Relaxed structures: MnFeNi2

Shear strain was applied to MnFeNi2 between [001] and [010]. The strain is the decrease of the right angle between them, in hundredths of a radian. Indices refer to the conventional cell of the ordered crystal (Pmmm). On the tetragonal axes of the simpler crystal in which Mn and Fe aren't told apart, [001] is of the type <100> and [010] is of the type <001>. Only the atoms relaxed in the strained cells.

MnFeNi2 (Pmmm), +1.12% shear strain between [001] and [010], spin-polarized, relaxed in PBEsol (VASP):
{"group": "P2/m", "cell": {"a": 3.535, "b": 2.477, "c": 4.949, "beta": 90.64}, "sites": [["Fe", "1c", 0, 0, 0.5], ["Mn", "1a", 0, 0, 0], ["Ni", "2n", 0.5, 0.5, 0.7467]]}

MnFeNi2 (Pmmm), +2.25% shear strain between [001] and [010], spin-polarized, relaxed in PBEsol (VASP):
{"group": "P2/m", "cell": {"a": 3.535, "b": 2.477, "c": 4.949, "beta": 91.29}, "sites": [["Fe", "1c", 0, 0, 0.5], ["Mn", "1a", 0, 0, 0], ["Ni", "2n", 0.5, 0.5, 0.7467]]}

MnFeNi2 (Pmmm), +3.38% shear strain between [001] and [010], spin-polarized, relaxed in PBEsol (VASP):
{"group": "P2/m", "cell": {"a": 3.535, "b": 2.477, "c": 4.95, "beta": 91.94}, "sites": [["Fe", "1c", 0, 0, 0.5], ["Mn", "1a", 0, 0, 0], ["Ni", "2n", 0.5, 0.5, 0.7467]]}
